Relaxed structures: Al3PAsSb

Films of Al3PAsSb with (010) faces were cut to different thicknesses. Each has the bulk's composition, and bare surfaces. Indices refer to the conventional cell of the ordered crystal (Imm2). On the tetragonal axes of the simpler crystal in which P and As aren't told apart, (010) is of the type {100}. The in-plane lattice was held at the bulk's, and all atoms relaxed.

The (010) surface of Al3PAsSb (Imm2), 4.1 Å film, relaxed in PBE (VASP):
12
Lattice="4.117 0 0 0 17.4335 0 0 0 15.0594" pbc="T T F"
Sb 0 9.879 5.56
As 0 4 6.698
P 0 15.895 6.654
Al 2.058 8.87 6.85
Al 0 11.85 7.317
Al 2.058 14.881 7.306
Al 2.058 3.134 7.743
Al 0 6.164 7.754
Al 0 0.154 8.209
P 2.058 7.178 8.406
As 2.058 12.717 8.361
Sb 2.058 1.162 9.5

The (010) surface of Al3PAsSb (Imm2), 6.2 Å film, relaxed in PBE (VASP):
18
Lattice="4.117 0 0 0 17.4335 0 0 0 17.1187" pbc="T T F"
Sb 0 10.159 6.099
As 0 4.561 6.309
P 0 15.837 6.425
Al 2.058 3.332 6.883
Al 2.058 14.74 6.95
Al 2.058 8.787 6.952
Sb 2.058 1.229 8.559
Al 0 5.693 8.559
P 2.058 7.04 8.559
Al 0 11.381 8.559
As 2.058 12.854 8.559
Al 0 16.945 8.559
Al 2.058 3.332 10.235
Al 2.058 8.787 10.166
Al 2.058 14.74 10.169
P 0 15.837 10.694
As 0 4.561 10.809
Sb 0 10.159 11.02

The (010) surface of Al3PAsSb (Imm2), 8.2 Å film, relaxed in PBE (VASP):
24
Lattice="4.117 0 0 0 17.4335 0 0 0 19.1781" pbc="T T F"
Sb 0 10.033 6.162
As 0 4.725 6.346
P 0 15.792 6.305
Al 2.058 3.503 6.932
Al 2.058 14.771 6.962
Al 2.058 8.814 7.246
Al 0 17.081 8.289
Sb 2.058 1.324 8.438
Al 0 11.499 8.427
Al 0 5.767 8.6
As 2.058 12.935 8.576
P 2.058 7.074 8.832
P 0 15.791 10.346
As 0 4.218 10.602
Al 2.058 14.483 10.578
Sb 0 10.04 10.74
Al 2.058 2.783 10.751
Al 2.058 8.364 10.889
Al 0 0.097 11.932
Al 0 6.054 12.216
Al 0 12.22 12.246
As 2.058 13.442 12.832
P 2.058 7.076 12.873
Sb 2.058 1.316 13.016
